Relaxed structures: TiRu5Si4

In TiRu5Si4, one Si atom in 16 (site 2 of 2) was replaced by Zn, As or Bi. All runs used one cell of 40 atoms, in which the atoms and the lattice relaxed.

TiRu5Si4 (P4/mmm), relaxed in PBEsol:
{"group": "P4/mmm", "cell": {"a": 2.939, "c": 14.66}, "sites": [["Ru", "1d", 0.5, 0.5, 0.5], ["Ru", "2h", 0.5, 0.5, 0.1069], ["Ru", "2h", 0.5, 0.5, 0.3028], ["Si", "2g", 0, 0, 0.2029], ["Si", "2g", 0, 0, 0.4014], ["Ti", "1a", 0, 0, 0]]}

TiRu5Si4 (P4/mmm), relaxed in r2SCAN+D3(BJ):
{"group": "P4/mmm", "cell": {"a": 2.933, "c": 14.626}, "sites": [["Ru", "1d", 0.5, 0.5, 0.5], ["Ru", "2h", 0.5, 0.5, 0.1073], ["Ru", "2h", 0.5, 0.5, 0.3031], ["Si", "2g", 0, 0, 0.2034], ["Si", "2g", 0, 0, 0.4015], ["Ti", "1a", 0, 0, 0]]}

Zn substituting for Si (site 2 of 2) in TiRu5Si4 (P4/mmm), 1 in 16, relaxed in r2SCAN:
{"group": "I4mm", "cell": {"a": 5.907, "c": 29.316}, "sites": [["Ru", "8c", 0.2453, 0.2453, 0.6502], ["Ru", "8c", 0.2457, 0.2457, 0.7509], ["Ru", "8c", 0.2495, 0.2495, 0.053], ["Ru", "8c", 0.2496, 0.2496, 0.3492], ["Ru", "8c", 0.25, 0.25, 0.4469], ["Si", "2a", 0, 0, 0.1031], ["Si", "2a", 0, 0, 0.2976], ["Si", "2a", 0, 0, 0.3981], ["Si", "2a", 0, 0, 0.6024], ["Si", "2a", 0, 0, 0.7006], ["Si", "2a", 0, 0, 0.7984], ["Si", "2a", 0, 0, 0.8981], ["Si", "4b", 0, 0.5, 0.102], ["Si", "4b", 0, 0.5, 0.2008], ["Si", "4b", 0, 0.5, 0.2989], ["Si", "4b", 0, 0.5, 0.3982], ["Ti", "2a", 0, 0, 0.0002], ["Ti", "2a", 0, 0, 0.5003], ["Ti", "4b", 0, 0.5, 0.0001], ["Zn", "2a", 0, 0, 0.2005]]}

Zn substituting for Si (site 2 of 2) in TiRu5Si4 (P4/mmm), 1 in 16, relaxed in PBEsol:
{"group": "I4mm", "cell": {"a": 5.893, "c": 29.256}, "sites": [["Ru", "8c", 0.2456, 0.2456, 0.6501], ["Ru", "8c", 0.246, 0.246, 0.7508], ["Ru", "8c", 0.2495, 0.2495, 0.0528], ["Ru", "8c", 0.2496, 0.2496, 0.3493], ["Ru", "8c", 0.25, 0.25, 0.4471], ["Si", "2a", 0, 0, 0.1029], ["Si", "2a", 0, 0, 0.2977], ["Si", "2a", 0, 0, 0.3983], ["Si", "2a", 0, 0, 0.6021], ["Si", "2a", 0, 0, 0.7006], ["Si", "2a", 0, 0, 0.7985], ["Si", "2a", 0, 0, 0.8983], ["Si", "4b", 0, 0.5, 0.1017], ["Si", "4b", 0, 0.5, 0.2007], ["Si", "4b", 0, 0.5, 0.2991], ["Si", "4b", 0, 0.5, 0.3985], ["Ti", "2a", 0, 0, 0.0002], ["Ti", "2a", 0, 0, 0.5003], ["Ti", "4b", 0, 0.5, 0.0001], ["Zn", "2a", 0, 0, 0.2005]]}

As substituting for Si (site 2 of 2) in TiRu5Si4 (P4/mmm), 1 in 16, relaxed in r2SCAN:
{"group": "I4mm", "cell": {"a": 5.908, "c": 29.455}, "sites": [["As", "2a", 0, 0, 0.2008], ["Ru", "8c", 0.2476, 0.2476, 0.6509], ["Ru", "8c", 0.2476, 0.2476, 0.7506], ["Ru", "8c", 0.2496, 0.2496, 0.8487], ["Ru", "8c", 0.2498, 0.2498, 0.5534], ["Ru", "8c", 0.2499, 0.2499, 0.4462], ["Si", "2a", 0, 0, 0.1001], ["Si", "2a", 0, 0, 0.3009], ["Si", "2a", 0, 0, 0.3986], ["Si", "2a", 0, 0, 0.6014], ["Si", "2a", 0, 0, 0.7008], ["Si", "2a", 0, 0, 0.7995], ["Si", "2a", 0, 0, 0.8986], ["Si", "4b", 0, 0.5, 0.1011], ["Si", "4b", 0, 0.5, 0.2008], ["Si", "4b", 0, 0.5, 0.2999], ["Si", "4b", 0, 0.5, 0.3985], ["Ti", "2a", 0, 0, 0.4998], ["Ti", "2a", 0, 0, 0.9997], ["Ti", "4b", 0, 0.5, 0.4998]]}

As substituting for Si (site 2 of 2) in TiRu5Si4 (P4/mmm), 1 in 16, relaxed in PBEsol:
{"group": "I4mm", "cell": {"a": 5.892, "c": 29.382}, "sites": [["As", "2a", 0, 0, 0.2007], ["Ru", "8c", 0.2477, 0.2477, 0.6508], ["Ru", "8c", 0.2478, 0.2478, 0.7506], ["Ru", "8c", 0.2497, 0.2497, 0.8488], ["Ru", "8c", 0.2499, 0.2499, 0.5533], ["Ru", "8c", 0.2499, 0.2499, 0.4464], ["Si", "2a", 0, 0, 0.1001], ["Si", "2a", 0, 0, 0.3007], ["Si", "2a", 0, 0, 0.3988], ["Si", "2a", 0, 0, 0.6011], ["Si", "2a", 0, 0, 0.7007], ["Si", "2a", 0, 0, 0.7997], ["Si", "2a", 0, 0, 0.8989], ["Si", "4b", 0, 0.5, 0.1009], ["Si", "4b", 0, 0.5, 0.2007], ["Si", "4b", 0, 0.5, 0.2999], ["Si", "4b", 0, 0.5, 0.3988], ["Ti", "2a", 0, 0, 0.4998], ["Ti", "2a", 0, 0, 0.9997], ["Ti", "4b", 0, 0.5, 0.4998]]}

Bi substituting for Si (site 2 of 2) in TiRu5Si4 (P4/mmm), 1 in 16, relaxed in r2SCAN:
{"group": "I4mm", "cell": {"a": 5.953, "c": 29.579}, "sites": [["Bi", "2a", 0, 0, 0.2006], ["Ru", "8c", 0.2411, 0.2411, 0.6488], ["Ru", "8c", 0.2412, 0.2412, 0.7525], ["Ru", "8c", 0.2498, 0.2498, 0.8498], ["Ru", "8c", 0.2498, 0.2498, 0.0522], ["Ru", "8c", 0.2499, 0.2499, 0.4466], ["Si", "2a", 0, 0, 0.098], ["Si", "2a", 0, 0, 0.303], ["Si", "2a", 0, 0, 0.3993], ["Si", "2a", 0, 0, 0.5993], ["Si", "2a", 0, 0, 0.7008], ["Si", "2a", 0, 0, 0.8016], ["Si", "2a", 0, 0, 0.8993], ["Si", "4b", 0, 0.5, 0.1001], ["Si", "4b", 0, 0.5, 0.2008], ["Si", "4b", 0, 0.5, 0.3006], ["Si", "4b", 0, 0.5, 0.399], ["Ti", "2a", 0, 0, 0.4994], ["Ti", "2a", 0, 0, 0.999], ["Ti", "4b", 0, 0.5, 0.4994]]}

Bi substituting for Si (site 2 of 2) in TiRu5Si4 (P4/mmm), 1 in 16, relaxed in PBEsol:
{"group": "I4mm", "cell": {"a": 5.935, "c": 29.519}, "sites": [["Bi", "2a", 0, 0, 0.2006], ["Ru", "8c", 0.2412, 0.2412, 0.6488], ["Ru", "8c", 0.2413, 0.2413, 0.7524], ["Ru", "8c", 0.2498, 0.2498, 0.0521], ["Ru", "8c", 0.2498, 0.2498, 0.8498], ["Ru", "8c", 0.2499, 0.2499, 0.4467], ["Si", "2a", 0, 0, 0.0981], ["Si", "2a", 0, 0, 0.3028], ["Si", "2a", 0, 0, 0.3995], ["Si", "2a", 0, 0, 0.599], ["Si", "2a", 0, 0, 0.7007], ["Si", "2a", 0, 0, 0.8018], ["Si", "2a", 0, 0, 0.8995], ["Si", "4b", 0, 0.5, 0.0999], ["Si", "4b", 0, 0.5, 0.2007], ["Si", "4b", 0, 0.5, 0.3007], ["Si", "4b", 0, 0.5, 0.3993], ["Ti", "2a", 0, 0, 0.4994], ["Ti", "2a", 0, 0, 0.9991], ["Ti", "4b", 0, 0.5, 0.4994]]}

Bi substituting for Si (site 2 of 2) in TiRu5Si4 (P4/mmm), 1 in 16, relaxed in r2SCAN+D3(BJ):
{"group": "I4mm", "cell": {"a": 5.925, "c": 29.457}, "sites": [["Bi", "2a", 0, 0, 0.2006], ["Ru", "8c", 0.2412, 0.2412, 0.6488], ["Ru", "8c", 0.2413, 0.2413, 0.7525], ["Ru", "8c", 0.2498, 0.2498, 0.0522], ["Ru", "8c", 0.2498, 0.2498, 0.8498], ["Ru", "8c", 0.2499, 0.2499, 0.4466], ["Si", "2a", 0, 0, 0.0981], ["Si", "2a", 0, 0, 0.3029], ["Si", "2a", 0, 0, 0.3993], ["Si", "2a", 0, 0, 0.5993], ["Si", "2a", 0, 0, 0.7008], ["Si", "2a", 0, 0, 0.8016], ["Si", "2a", 0, 0, 0.8993], ["Si", "4b", 0, 0.5, 0.1001], ["Si", "4b", 0, 0.5, 0.2008], ["Si", "4b", 0, 0.5, 0.3007], ["Si", "4b", 0, 0.5, 0.399], ["Ti", "2a", 0, 0, 0.4994], ["Ti", "2a", 0, 0, 0.9991], ["Ti", "4b", 0, 0.5, 0.4994]]}
